Cubic Te5S3 from first principles

Te5S3 was derived from Te (R-3m) by replacing 37.5% of the Te by S in an ordered pattern.

The geometry is from PBE (VASP, 370 eV cutoff) under symmetry constraints. Values from the machine-learned potential SevenNet-l3i5 follow a separate relaxation.

Computing times, on virtual CPUs of a shared server
Method | k-points | One run
PBE (VASP) | 6×6×6 | 48 s on 1 CPU
SevenNet-l3i5 | n/a | under 1 s on 1 CPU
One run is the wall time to compute the 8-atom cell from scratch, at fixed geometry with those k-points, plus any analysis of its bands, orbitals and charges, which differs between methods.

A machine-learned potential finds that this structure, once disturbed, distorts and gains at least 206 meV per atom. The density of states is a broadened average over interpolated bands, and can be 20% or more from the value at the Fermi level itself. PBE: This metal's shear constants change too much with the k-mesh or smearing to give.

data_Te5S3
_symmetry_space_group_name_H-M 'Pm-3m'
_symmetry_Int_Tables_number 221
_cell_length_a 5.987
_cell_length_b 5.987
_cell_length_c 5.987
_cell_angle_alpha 90
_cell_angle_beta 90
_cell_angle_gamma 90
loop_
_atom_site_label
_atom_site_fract_x
_atom_site_fract_y
_atom_site_fract_z
Te1 0 0 0.5
S1 0 0.5 0.5
Te2 0.5 0.5 0.5
Te3 0 0 0

Property | PBE | SevenNet-l3i5
Volume per atom (Å³) | 26.82 | 26.99
Bulk modulus (GPa) | 60 | n/a
Density of states within 0.4 eV of E_F (states/eV per atom) | 0.59 | n/a

It has no band gap in PBE, and the states at the Fermi level are mainly Te p and S p.

At 0 K, PBE finds no imaginary vibration at the zone centre, though SevenNet-l3i5 finds almost no stiffness against one strain.